Relaxed structures: BaMgAuAg

Films of BaMgAuAg with (11-20) faces were cut to different thicknesses. Each has the bulk's composition, and bare surfaces. The in-plane lattice was held at the bulk's, and all atoms relaxed.

BaMgAuAg (R3m), relaxed in PBEsol:
{"group": "R3m", "cell": {"a": 4.732, "c": 16.489}, "sites": [["Ag", "3a", 0, 0, 0.1989], ["Au", "3a", 0, 0, 0.8002], ["Ba", "3a", 0, 0, 0.9996], ["Mg", "3a", 0, 0, 0.4944]]}

The (11-20) surface of BaMgAuAg (R3m), 4.7 Å film, relaxed in r2SCAN:
8
Lattice="7.8734 -0.0618 0 -2.0491 5.9201 0 0 0 15.3661" pbc="T T F"
Mg 6.889 2.749 6.429
Ag 0.537 5.361 6.472
Ba 2.977 2.981 6.595
Au 5.265 0.512 6.714
Au 0.304 3.503 8.652
Ba 0.065 0.052 8.771
Ag 5.498 2.37 8.894
Mg 1.928 5.74 8.937

The (11-20) surface of BaMgAuAg (R3m), 4.7 Å film, relaxed in PBEsol:
8
Lattice="7.7504 0.0001 0 -1.9715 5.8127 0 0 0 15.3661" pbc="T T F"
Mg 6.804 2.772 6.42
Ag 0.571 5.289 6.492
Ba 2.95 2.949 6.632
Au 5.189 0.534 6.702
Ba 0.061 0.042 8.734
Au 0.328 3.441 8.664
Ag 5.432 2.382 8.874
Mg 1.943 5.679 8.946

The (11-20) surface of BaMgAuAg (R3m), 7.1 Å film, relaxed in r2SCAN:
12
Lattice="7.8734 -0.0618 0 -2.0491 5.9201 0 0 0 17.7323" pbc="T T F"
Ba 2.964 2.971 6.427
Ag 0.539 5.285 6.529
Mg -0.947 2.849 6.556
Au 5.258 0.577 6.662
Ag 5.381 2.435 8.866
Au 0.478 3.41 8.866
Mg 1.891 5.801 8.866
Ba -2.042 5.905 8.866
Au 5.258 0.577 11.071
Mg -0.947 2.849 11.176
Ag 0.539 5.285 11.203
Ba 2.964 2.971 11.305

The (11-20) surface of BaMgAuAg (R3m), 7.1 Å film, relaxed in PBEsol:
12
Lattice="7.7504 0.0001 0 -1.9715 5.8127 0 0 0 17.7323" pbc="T T F"
Ba 2.942 2.949 6.479
Ag 0.56 5.226 6.541
Mg -0.898 2.79 6.552
Au 5.183 0.59 6.657
Ag 5.336 2.426 8.866
Au 0.495 3.363 8.866
Mg 1.886 5.755 8.866
Ba 5.782 5.791 8.866
Au 5.183 0.59 11.075
Mg -0.898 2.79 11.18
Ag 0.56 5.226 11.191
Ba 2.942 2.949 11.254

The (11-20) surface of BaMgAuAg (R3m), 9.5 Å film, relaxed in r2SCAN:
16
Lattice="7.8734 -0.0618 0 -2.0491 5.9201 0 0 0 20.0984" pbc="T T F"
Ba 2.964 2.958 6.446
Mg -0.974 2.855 6.532
Ag 0.578 5.28 6.529
Au 5.242 0.571 6.644
Au 0.399 3.499 8.848
Ba -2.047 5.914 8.782
Ag 5.429 2.363 8.901
Mg 1.951 5.809 8.921
Mg -0.962 2.88 11.178
Ag 0.468 5.353 11.197
Au 5.36 0.508 11.251
Ba 2.914 2.924 11.316
Au 0.281 3.562 13.454
Ag 5.54 2.289 13.569
Mg 1.939 5.784 13.567
Ba 0.052 0.029 13.652

The (11-20) surface of BaMgAuAg (R3m), 9.5 Å film, relaxed in PBEsol:
16
Lattice="7.7504 0.0001 0 -1.9715 5.8127 0 0 0 20.0984" pbc="T T F"
Mg -0.929 2.801 6.531
Ba 2.939 2.932 6.504
Au 5.174 0.584 6.649
Ag 0.599 5.222 6.555
Ba 5.779 5.807 8.795
Ag 5.364 2.369 8.9
Au 0.422 3.444 8.852
Mg 1.961 5.742 8.928
Au 5.283 0.537 11.247
Mg -0.929 2.836 11.171
Ag 0.503 5.276 11.198
Ba 2.89 2.9 11.303
Au 0.313 3.49 13.449
Ag 5.46 2.316 13.544
Ba 0.05 0.025 13.594
Mg 1.96 5.707 13.567
